Computed properties of Ru7Ge2Si5 (P4/mmm)

The starting structure is that of RuSi (Pm-3m), with 2/7 of the Si replaced by Ge in one ordered arrangement.

The geometry is from r2SCAN (our DFT code, 500 eV cutoff) under symmetry constraints. Values from PBEsol (our DFT code), the machine-learned potential PET-OMat-S and the hybrid HISS (our DFT code) follow a separate relaxation.

Computing times, on virtual CPUs of a shared AMD EPYC server
Method | k-points | One run
r2SCAN (our DFT code) | 11×11×2 | 67 s on 1 CPU
r2SCAN (VASP) | 11×11×2 | not given
PBEsol (our DFT code) | 11×11×2 | 42 s on 1 CPU
TASK (VASP) | 11×11×2 | not given
r2SCAN (our DFT code, second run) | 11×11×2 | 62 s on 1 CPU
HISS (our DFT code) | 10×10×2 | 66 s on 8 CPUs
HSE06 (our DFT code) | 10×10×2 | 76 s on 8 CPUs
PET-OMat-S | n/a | under 1 s on 1 CPU
One run is the wall time to compute the 14-atom cell from scratch, at fixed geometry with those k-points, plus any analysis of its bands, orbitals and charges, which differs between methods.

HISS tends to make a metal's bands too wide and its moments too large, so a GGA is often nearer to measurement. HISS is a doubly range-separated hybrid on PBE, with exact exchange only at middle range. The density of states is a broadened average over interpolated bands, and can be 20% or more from the value at the Fermi level itself.

Formation energy (eV/atom): r2SCAN gives −0.517, PBEsol gives −0.591, PET-OMat-S gives −0.500
Bulk modulus (GPa): PBEsol gives 265, PET-OMat-S gives 236
Density of states within 0.4 eV of E_F (states/eV per atom): r2SCAN gives 0.16, PBEsol gives 0.18, HISS gives 0.09
Shear modulus (GPa): PBEsol gives 109, PET-OMat-S gives 104

At 0 K, PBEsol finds no imaginary vibration at the zone centre.

data_Ru7Ge2Si5
_symmetry_space_group_name_H-M 'P4/mmm'
_symmetry_Int_Tables_number 123
_cell_length_a 2.938
_cell_length_b 2.938
_cell_length_c 20.65
_cell_angle_alpha 90
_cell_angle_beta 90
_cell_angle_gamma 90
loop_
_atom_site_label
_atom_site_fract_x
_atom_site_fract_y
_atom_site_fract_z
Si1 0.5 0.5 0.3591
Si2 0.5 0.5 0.5
Si3 0.5 0.5 0.0705
Ge1 0.5 0.5 0.2148
Ru1 0 0 0.29
Ru2 0 0 0.4299
Ru3 0 0 0.1398
Ru4 0 0 0